Relaxed structures: BaTiN2

In BaTiN2, every Ti atom was replaced by Zr or Hf. Each began in the structure of BaTiN2, and the atoms and the lattice relaxed within its symmetry.

BaTiN2 (I-42d), relaxed in PBEsol (Quantum ESPRESSO):
{"group": "I-42d", "cell": {"a": 5.754, "c": 8.062}, "sites": [["Ba", "4a", 0, 0, 0], ["N", "8d", 0.1325, 0.75, 0.625], ["Ti", "4b", 0, 0, 0.5]]}

BaTiN2 (I-42d), relaxed in optB86b-vdW (VASP):
{"group": "I-42d", "cell": {"a": 5.784, "c": 8.058}, "sites": [["Ba", "4a", 0, 0, 0], ["N", "8d", 0.1338, 0.75, 0.625], ["Ti", "4b", 0, 0, 0.5]]}

BaTiN2 (I-42d), relaxed in mBEEF (VASP):
{"group": "I-42d", "cell": {"a": 5.738, "c": 8.268}, "sites": [["Ba", "4a", 0, 0, 0], ["N", "8d", 0.1296, 0.75, 0.625], ["Ti", "4b", 0, 0, 0.5]]}

BaZrN2 (I-42d), relaxed in PBEsol (Quantum ESPRESSO):
{"group": "I-42d", "cell": {"a": 5.968, "c": 8.526}, "sites": [["Ba", "4a", 0, 0, 0], ["N", "8d", 0.1605, 0.75, 0.625], ["Zr", "4b", 0, 0, 0.5]]}

BaZrN2 (I-42d), relaxed in optB86b-vdW (VASP):
{"group": "I-42d", "cell": {"a": 6.009, "c": 8.474}, "sites": [["Ba", "4a", 0, 0, 0], ["N", "8d", 0.1618, 0.75, 0.625], ["Zr", "4b", 0, 0, 0.5]]}

BaZrN2 (I-42d), relaxed in mBEEF (VASP):
{"group": "I-42d", "cell": {"a": 5.938, "c": 8.835}, "sites": [["Ba", "4a", 0, 0, 0], ["N", "8d", 0.1575, 0.75, 0.625], ["Zr", "4b", 0, 0, 0.5]]}

BaHfN2 (I-42d), relaxed in optB86b-vdW (VASP):
{"group": "I-42d", "cell": {"a": 5.965, "c": 8.483}, "sites": [["Ba", "4a", 0, 0, 0], ["Hf", "4b", 0, 0, 0.5], ["N", "8d", 0.1572, 0.75, 0.625]]}

BaHfN2 (I-42d), relaxed in mBEEF (VASP):
{"group": "I-42d", "cell": {"a": 5.891, "c": 8.778}, "sites": [["Ba", "4a", 0, 0, 0], ["Hf", "4b", 0, 0, 0.5], ["N", "8d", 0.1516, 0.75, 0.625]]}

BaHfN2 (I-42d), held on the lattice of BaTiN2, relaxed in r2SCAN (VASP):
{"group": "I-42d", "cell": {"a": 5.788, "c": 8.151}, "sites": [["Ba", "4a", 0, 0, 0], ["Hf", "4b", 0, 0, 0.5], ["N", "8d", 0.1642, 0.75, 0.625]]}

BaHfN2 (I-42d), held on the lattice of BaTiN2, relaxed in PBEsol (Quantum ESPRESSO):
{"group": "I-42d", "cell": {"a": 5.753, "c": 8.063}, "sites": [["Ba", "4a", 0, 0, 0], ["Hf", "4b", 0, 0, 0.5], ["N", "8d", 0.1666, 0.75, 0.625]]}

BaHfN2 (I-42d), held on the lattice of BaTiN2, relaxed in optB86b-vdW (VASP):
{"group": "I-42d", "cell": {"a": 5.783, "c": 8.061}, "sites": [["Ba", "4a", 0, 0, 0], ["Hf", "4b", 0, 0, 0.5], ["N", "8d", 0.1681, 0.75, 0.625]]}

BaHfN2 (I-42d), held on the lattice of BaTiN2, relaxed in mBEEF (VASP):
{"group": "I-42d", "cell": {"a": 5.738, "c": 8.268}, "sites": [["Ba", "4a", 0, 0, 0], ["Hf", "4b", 0, 0, 0.5], ["N", "8d", 0.1631, 0.75, 0.625]]}
